Relaxed structures: Sn3GeO8

Biaxial strain was applied to Sn3GeO8 in the (010) plane. Positive strain is tensile. Indices refer to the conventional cell of the ordered crystal (C2/m). On the tetragonal axes of the simpler crystal in which Ge and Sn aren't told apart, (010) is of the type {001}. The atoms and the rest of the lattice relaxed, so that the only stress is the imposed one.

Sn3GeO8 (C2/m), +1.5% biaxial strain in the (010) plane, relaxed in PBEsol (VASP):
{"group": "C2/m", "cell": {"a": 9.451, "b": 6.217, "c": 4.782, "beta": 90.22}, "sites": [["Ge", "2a", 0, 0, 0], ["O", "4i", 0.1447, 0.5, 0.3218], ["O", "4i", 0.1518, 0, 0.2865], ["O", "8j", 0.0946, 0.2325, 0.8151], ["Sn", "2b", 0, 0.5, 0], ["Sn", "4f", 0.25, 0.25, 0.5]]}

Sn3GeO8 (C2/m), +3% biaxial strain in the (010) plane, relaxed in PBEsol (VASP):
{"group": "C2/m", "cell": {"a": 9.591, "b": 6.164, "c": 4.853, "beta": 90.22}, "sites": [["Ge", "2a", 0, 0, 0], ["O", "4i", 0.1452, 0.5, 0.3203], ["O", "4i", 0.1528, 0, 0.2882], ["O", "8j", 0.0939, 0.2321, 0.8156], ["Sn", "2b", 0, 0.5, 0], ["Sn", "4f", 0.25, 0.25, 0.5]]}

Sn3GeO8 (C2/m), +4.5% biaxial strain in the (010) plane, relaxed in PBEsol (VASP):
{"group": "C2/m", "cell": {"a": 9.731, "b": 6.118, "c": 4.923, "beta": 90.22}, "sites": [["Ge", "2a", 0, 0, 0], ["O", "4i", 0.1459, 0.5, 0.3193], ["O", "4i", 0.154, 0, 0.2905], ["O", "8j", 0.0931, 0.2318, 0.8166], ["Sn", "2b", 0, 0.5, 0], ["Sn", "4f", 0.25, 0.25, 0.5]]}

Sn3GeO8 (C2/m), +4.5% biaxial strain in the (010) plane, other dimensions held, relaxed in PBEsol (VASP):
{"group": "C2/m", "cell": {"a": 9.731, "b": 6.278, "c": 4.923, "beta": 90.22}, "sites": [["Ge", "2a", 0, 0, 0], ["O", "4i", 0.147, 0.5, 0.3198], ["O", "4i", 0.1546, 0, 0.2913], ["O", "8j", 0.0925, 0.2321, 0.817], ["Sn", "2b", 0, 0.5, 0], ["Sn", "4f", 0.25, 0.25, 0.5]]}
